Relaxed structures: Ca2ZnN2

In Ca2ZnN2, every Zn atom was replaced by Be or Pb. Each began in the structure of Ca2ZnN2, and the atoms and the lattice relaxed within its symmetry.

Ca2BeN2 (I4/mmm), relaxed in PBEsol (Quantum ESPRESSO):
{"group": "I4/mmm", "cell": {"a": 3.516, "c": 11.471}, "sites": [["Be", "2a", 0, 0, 0], ["Ca", "4e", 0, 0, 0.3444], ["N", "4e", 0, 0, 0.1344]]}

Ca2BeN2 (I4/mmm), relaxed in PBE (VASP):
{"group": "I4/mmm", "cell": {"a": 3.564, "c": 11.538}, "sites": [["Be", "2a", 0, 0, 0], ["Ca", "4e", 0, 0, 0.3444], ["N", "4e", 0, 0, 0.1337]]}
